Computed properties of HfCuZn (P-62m)

The starting structure is a calculated one from the Alexandria database (agm002267882).

r2SCAN: meta-GGA DFT (our DFT code), gave the structure
HSE06: hybrid DFT (our DFT code), at the r2SCAN geometry
PBEsol: plane-wave DFT (our DFT code), relaxed for itself

Computing times, on virtual CPUs of a shared AMD EPYC server
Method | k-points | One run
r2SCAN (our DFT code) | 5×5×9 | 77 s on 1 CPU
r2SCAN (VASP) | 5×5×9 | not given
PBEsol (our DFT code) | 5×5×9 | 40 s on 1 CPU
r2SCAN+SOC (our DFT code) | 5×5×9 | 1.8 min on 2 CPUs
HSE06 (our DFT code) | 5×5×9 | 57 s on 8 CPUs
HSE12 (our DFT code) | 5×5×9 | 84 s on 8 CPUs
One run is the wall time to compute the 9-atom cell from scratch, at fixed geometry with those k-points, plus any analysis of its bands, orbitals and charges, which differs between methods.

HSE06 tends to make a metal's bands too wide and its moments too large, so a GGA is often nearer to measurement. The density of states is a broadened average over interpolated bands, and can be 20% or more from the value at the Fermi level itself.

The crystal is hexagonal (P-62m). Its primitive cell in JSON:
{"lattice_angstrom": [[6.7941, 0.0, 0.0], [-3.3971, 5.8839, 0.0], [0.0, 0.0, 3.5137]], "species": ["Cu", "Cu", "Cu", "Zn", "Zn", "Zn", "Hf", "Hf", "Hf"], "fractional": [[0.0, 0.0, 0.0], [0.6667, 0.3333, 0.5], [0.3333, 0.6667, 0.5], [0.0, 0.257, 0.5], [0.257, 0.0, 0.5], [0.743, 0.743, 0.5], [0.0, 0.5908, 0.0], [0.5908, 0.0, 0.0], [0.4092, 0.4092, 0.0]]}

At 0 K, PBEsol finds no imaginary vibration at the zone centre, though the machine-learned potential PET-OMAD-S finds a vibration that is very soft or unstable.

Formation energy (eV/atom): r2SCAN gives −0.254, PBEsol gives −0.242
Volume per atom (Å³): r2SCAN gives 15.61, PBEsol gives 15.35
Bulk modulus (GPa): PBEsol gives 142
Density of states at E_F (states/eV per atom): r2SCAN gives 0.53, HSE06 gives 0.44, PBEsol gives 0.63
Shear modulus (GPa): PBEsol gives 59
Debye temperature from elasticity (K): PBEsol gives 310

It has no band gap in r2SCAN. It has none in HSE06 or HSE12 either.